Relaxed structures: ZnTiO3

Films of ZnTiO3 with (11-20) faces were cut to different thicknesses. Each has the bulk's composition, and bare surfaces. The in-plane lattice was held at the bulk's, and all atoms relaxed.

The (11-20) surface of ZnTiO3 (R-3), 5.1 Å film, relaxed in PBEsol (Quantum ESPRESSO):
20
Lattice="7.4441 0.0021 0 -0.5587 5.4286 0 0 0 17.4973" pbc="T T F"
O 6.015 2.344 6.645
O 3.076 0.991 6.777
O 0.22 5.082 6.828
Zn 0.331 1.519 7.161
Ti 4.781 1.2 7.456
Ti 1.899 4.882 7.608
Zn 6.145 4.061 7.688
O 3.934 4.669 7.832
O 1.321 2.942 8.109
O 6.49 0.631 8.534
O 4.397 2.086 8.964
O 1.563 5.202 9.388
O 6.394 3.477 9.665
Zn 4.183 4.085 9.809
Ti 0.985 3.262 9.889
Ti 6.106 1.518 10.041
Zn 3.112 1.196 10.336
O 0.367 1.725 10.72
O 2.664 3.062 10.669
O 4.872 0.373 10.852

The (11-20) surface of ZnTiO3 (R-3), 7.6 Å film, relaxed in PBEsol (Quantum ESPRESSO):
30
Lattice="7.4441 0.0021 0 -0.5587 5.4286 0 0 0 20.0311" pbc="T T F"
O 3.164 1.058 6.711
O 5.893 2.399 6.708
O 0.127 5.279 6.706
Zn 0.284 1.688 7.276
Zn 6.038 4.23 7.436
Ti 1.809 4.951 7.423
Ti 4.739 1.264 7.603
O 3.992 4.708 7.779
O 1.318 3.159 8.001
O 6.48 0.751 8.613
O 2.076 0.014 9.141
O 4.274 1.973 9.272
O 6.367 3.492 9.411
Zn 4.225 4.01 9.631
Ti 0.729 3.764 9.862
Ti 6.156 1.667 10.169
Zn 2.66 1.421 10.4
O 0.518 1.939 10.62
O 2.612 3.458 10.76
O 4.81 5.417 10.89
O 0.406 4.68 11.418
O 5.568 2.272 12.03
O 2.894 0.723 12.252
Ti 2.146 4.167 12.428
Ti 5.076 0.48 12.608
Zn 0.848 1.201 12.595
Zn 6.601 3.743 12.755
O 6.759 0.152 13.325
O 0.993 3.031 13.323
O 3.721 4.373 13.32

The (11-20) surface of ZnTiO3 (R-3), 10.1 Å film, relaxed in PBEsol (Quantum ESPRESSO):
40
Lattice="7.4441 0.0021 0 -0.5587 5.4286 0 0 0 22.5649" pbc="T T F"
O 5.406 2.601 6.509
O 2.909 1.067 6.846
O 0.237 5.018 6.751
Zn 6.024 4.2 7.366
Zn 0.791 1.426 7.485
Ti 4.619 1.389 7.486
Ti 1.923 4.765 7.566
O 3.904 4.765 7.837
O 6.473 0.961 8.33
O 1.461 3.043 8.281
O 1.938 0.01 9.212
O 4.274 2.091 9.199
O 6.397 3.647 9.345
Zn 4.277 4.11 9.744
Ti 6.12 1.659 10.005
Ti 0.638 3.835 10.03
Zn 2.589 1.629 10.151
O 0.459 1.953 10.632
O 2.588 3.573 10.83
O 5.505 0.153 10.871
O 5.381 2.565 11.694
O 0.297 4.571 11.735
O 2.984 0.762 11.933
Zn 0.854 1.086 12.414
Ti 2.246 4.309 12.535
Ti 4.767 1.059 12.56
Zn 6.051 4.036 12.821
O 3.931 4.499 13.22
O 6.613 0.627 13.366
O 1.505 2.705 13.353
O 4.414 1.756 14.235
O 1.424 5.1 14.283
O 6.424 3.381 14.728
Ti 0.961 3.379 14.998
Zn 2.652 1.29 15.08
Ti 6.268 1.329 15.079
Zn 4.305 3.946 15.199
O 0.534 1.649 15.719
O 2.647 3.126 15.813
O 5.48 0.117 16.056
